Crystal record: Pt4SiGe3 (Pmm2)

This crystal was derived from Sn4SiGe3 (Pmm2; itself made from Ge by substitution) by replacing Sn by Pt.

VASP relaxed the cell in r2SCAN, with PBE PAW potentials (Si, Ge_d, Pt), a 500 eV cutoff, Gaussian smearing of 0.1 eV. A copy was also relaxed with the machine-learned potential PET-MAD-S 1.6.

Computing times, on virtual CPUs of a shared Intel Xeon server
Method | k-points | One run
r2SCAN (VASP) | 8×8×3 | 7.1 min on 1 CPU
OFR2 (VASP) | 8×8×3 | 4.5 min on 1 CPU
PET-MAD-S 1.6 | n/a | under 1 s on 1 CPU
One run is the wall time to compute the 8-atom cell from scratch, at fixed geometry with those k-points, plus any analysis of its bands, orbitals and charges, which differs between methods.

The cell's proportions changed by 82% as it relaxed. A machine-learned potential finds that this structure, once disturbed, distorts and gains at least 289 meV per atom. The density of states is a broadened average over interpolated bands, and can be 20% or more from the value at the Fermi level itself.

The crystal is orthorhombic (Pmm2). Its primitive cell in POSCAR format:
Pt4SiGe3
1.0
2.8122 0 0
0 4.0056 0
0 0 14.1764
Si Ge Pt
1 3 4
Direct
0.5 0.5 0.7383
0 0 0.9848
0.5 0 0.6423
0 0.5 0.8814
0.5 0 0.1211
0.5 0.5 0.2381
0 0.5 0.3887
0 0 0.5053

At 0 K, PET-MAD-S 1.6 finds it unstable, with imaginary vibration at the zone centre (down to 28i cm⁻¹). In r2SCAN it is unstable against its elements.

Property | Method and value
Formation energy (eV/atom) | r2SCAN gives 0.347, PET-MAD-S 1.6 gives 0.366
Volume per atom (Å³) | r2SCAN gives 19.96, PET-MAD-S 1.6 gives 20.10
Density of states at E_F (states/eV per atom) | r2SCAN gives 0.78

It has no band gap in r2SCAN, and the states at the Fermi level are mainly Pt d.